ScAlPAs (P3m1)

ScAlPAs was derived from InAlPAs (P3m1; itself made from InP by substitution) by replacing In by Sc.

Method
The geometry is from r2SCAN (our DFT code, 500 eV cutoff) under symmetry constraints. Single-point runs followed with the hybrid HSE06 (VASP). Values from PBEsol (our DFT code) and the machine-learned potential MACE-MPA-0 follow a separate relaxation.

Computing times, on virtual CPUs of a shared AMD EPYC server
Method | k-points | One run
r2SCAN (our DFT code) | 7×7×2 | 38 s on 1 CPU
PBEsol (our DFT code) | 7×7×2 | 20 s on 1 CPU
r2SCAN+rVV10+SOC (our DFT code) | 7×7×2 | 2.1 min on 4 CPUs
HSE06 (VASP) | 4×4×1 | not given
M06-2X (VASP) | 4×4×1 | not given
MACE-MPA-0 | n/a | under 1 s on 1 CPU
One run is the wall time to compute the 8-atom cell from scratch, at fixed geometry with those k-points, plus any analysis of its bands, orbitals and charges, which differs between methods.

The formation energy's elemental references include orthorhombic P.

Properties
Property | r2SCAN | HSE06 | PBEsol | MACE-MPA-0
Band gap (eV) | 1.72 | 2.13 | 1.36 | n/a
Formation energy (eV/atom) | −0.848 | n/a | −0.629 | −0.656
Volume per atom (Å³) | 24.43 | n/a | 24.07 | 24.92
Mean static permittivity | 11.7 | n/a | 13.2 | n/a
Bulk modulus (GPa) | n/a | n/a | 68 | 66
Harmonic-mean electron mass (m_e) | 0.769 | n/a | 0.689 | n/a
Harmonic-mean hole mass (m_e) | 0.43 | n/a | 0.39 | n/a
Mean electronic permittivity | 8.20 | n/a | 9.51 | n/a
Shear modulus (GPa) | n/a | n/a | 14 | 15

In r2SCAN the gap is indirect; the valence edge is mainly As p. M06-2X typically makes a semiconductor's gap 2.3 eV too wide. The hybrid M06-2X in the program VASP disagrees on the band gap, giving 4.23 eV.

Stability
At 0 K, r2SCAN finds no imaginary vibration at the zone centre.

Structure
The crystal is trigonal (P3m1). Its primitive cell in POSCAR format:
ScAlPAs
1.0
3.5369 0 -2.042
-3.5369 0 -2.042
0 13.5327 0
Al P As Sc
2 2 2 2
Direct
0 0 0.2526
0 0 0.7493
0 0 0.4274
0.6667 0.3333 0.2006
0 0 0.931
0.6667 0.3333 0.6899
0.6667 0.3333 0.0076
0.6667 0.3333 0.4916